Trigonal La2SbSe from first principles

This crystal was derived from La2AsSe (R-3m) by replacing As by Sb.

Our DFT code relaxed the cell in r2SCAN, with our DFT code's soft PAW datasets, plane waves to 500 eV, Gaussian smearing of 0.1 eV. A copy was also relaxed with PBEsol (our DFT code).

Computing times, on virtual CPUs of a shared AMD EPYC server
Method | k-points | One run
r2SCAN (our DFT code) | 11×11×11 | 55 s on 1 CPU
PBEsol (our DFT code) | 11×11×11 | 44 s on 1 CPU
OFR2 (VASP) | 11×11×11 | not given
r2SCAN+D3(BJ)-ATM (our DFT code) | 11×11×11 | 44 s on 1 CPU
HSE06 (our DFT code) | 9×9×9 | 42 s on 8 CPUs
One run is the wall time to compute the 4-atom cell from scratch, at fixed geometry with those k-points, plus any analysis of its bands, orbitals and charges, which differs between methods.

The plasma energy is the unscreened one, from the bands' slopes on the Fermi surface, which was sampled on a fine grid of its own, and not on the k-mesh. It is not the plasmon's energy, which is shifted by transitions between bands. Among metals that have been measured, Drude fits to optical data mostly come within 10% of such values for simple and noble metals. They are up to about 40% lower for transition metals and their compounds, and lower still for strongly correlated ones. The mean over directions is a root mean square. The resistivity is only the part that phonons cause in a perfect, ordered crystal, by the Boltzmann equation with harmonic phonons and no thermal expansion. In tests, half of 74 compounds measured 1.1 to 2 times r2SCAN's value, or 1.2 to 2.1 times PBEsol's, in part from their defects. A quarter measured more, carbides often several times as much, and a few about a third less than was computed. The mean over directions is the inverse of the mean conductivity, and is near a polycrystal's value.

Method | Formation energy (eV/atom) | Volume per atom (Å³) | Resistivity from phonons at 300 K (mean over directions), in μΩ cm | Drude plasma energy (mean over directions), in eV
r2SCAN | −1.904 | 31.84 | 27.8 | 3.72
PBEsol | −1.645 | 30.40 | 26.9 | 3.69

It has no band gap in r2SCAN, and the states at the Fermi level are mainly La d. It has none in HSE06 either.

At 0 K, r2SCAN finds no imaginary vibration in a supercell of 256 atoms.

data_La2SbSe
_symmetry_space_group_name_H-M 'R-3m'
_symmetry_Int_Tables_number 166
_cell_length_a 4.495
_cell_length_b 4.495
_cell_length_c 21.836
_cell_angle_alpha 90
_cell_angle_beta 90
_cell_angle_gamma 120
loop_
_atom_site_label
_atom_site_fract_x
_atom_site_fract_y
_atom_site_fract_z
Sb1 0 0 0
Se1 0 0 0.5
La1 0 0 0.2469